Relaxed structures: La2Ni8AlGa

Shear strain was applied to La2Ni8AlGa between [1-100] and [0001]. The strain is the decrease of the right angle between them, in hundredths of a radian. Only the atoms relaxed in the strained cells.

La2Ni8AlGa (P-6m2), +2.25% shear strain between [1-100] and [0001], relaxed in PBEsol:
{"group": "Cm", "cell": {"a": 8.856, "b": 5.113, "c": 7.654, "beta": 91.29}, "sites": [["Al", "2a", 0.3332, 0, 0.5], ["Ga", "2a", 0.3332, 0, 0], ["La", "2a", 0.4999, 0.5, 0.5], ["La", "2a", 0.4999, 0.5, 0], ["Ni", "2a", 0.0029, 0.5, 0.2495], ["Ni", "2a", 0.003, 0.5, 0.7492], ["Ni", "2a", 0.1668, 0.5, 0], ["Ni", "2a", 0.1669, 0.5, 0.5], ["Ni", "4b", 0.2485, 0.2544, 0.2504], ["Ni", "4b", 0.2485, 0.2543, 0.7502]]}

La2Ni8AlGa (P-6m2), +4.5% shear strain between [1-100] and [0001], relaxed in PBEsol:
{"group": "Cm", "cell": {"a": 8.858, "b": 5.113, "c": 7.656, "beta": 92.58}, "sites": [["Al", "2a", 0.3327, 0, 0.5], ["Ga", "2a", 0.3328, 0, 0], ["La", "2a", 0.4997, 0.5, 0.5001], ["La", "2a", 0.4998, 0.5, 0.0001], ["Ni", "2a", 0.003, 0.5, 0.2489], ["Ni", "2a", 0.0032, 0.5, 0.7485], ["Ni", "2a", 0.1673, 0.5, 0.9999], ["Ni", "2a", 0.1675, 0.5, 0.5], ["Ni", "4b", 0.2485, 0.2543, 0.2507], ["Ni", "4b", 0.2485, 0.2542, 0.7505]]}

La2Ni8AlGa (P-6m2), +6.75% shear strain between [1-100] and [0001], relaxed in PBEsol:
{"group": "Cm", "cell": {"a": 8.861, "b": 5.113, "c": 7.658, "beta": 93.87}, "sites": [["Al", "2a", 0.3319, 0, 0.5], ["Ga", "2a", 0.332, 0, 0.0001], ["La", "2a", 0.4994, 0.5, 0.5004], ["La", "2a", 0.4994, 0.5, 0.0004], ["Ni", "2a", 0.0031, 0.5, 0.2484], ["Ni", "2a", 0.0034, 0.5, 0.7477], ["Ni", "2a", 0.1681, 0.5, 0.9998], ["Ni", "2a", 0.1685, 0.5, 0.4998], ["Ni", "4b", 0.2485, 0.2542, 0.2509], ["Ni", "4b", 0.2485, 0.2541, 0.7508]]}
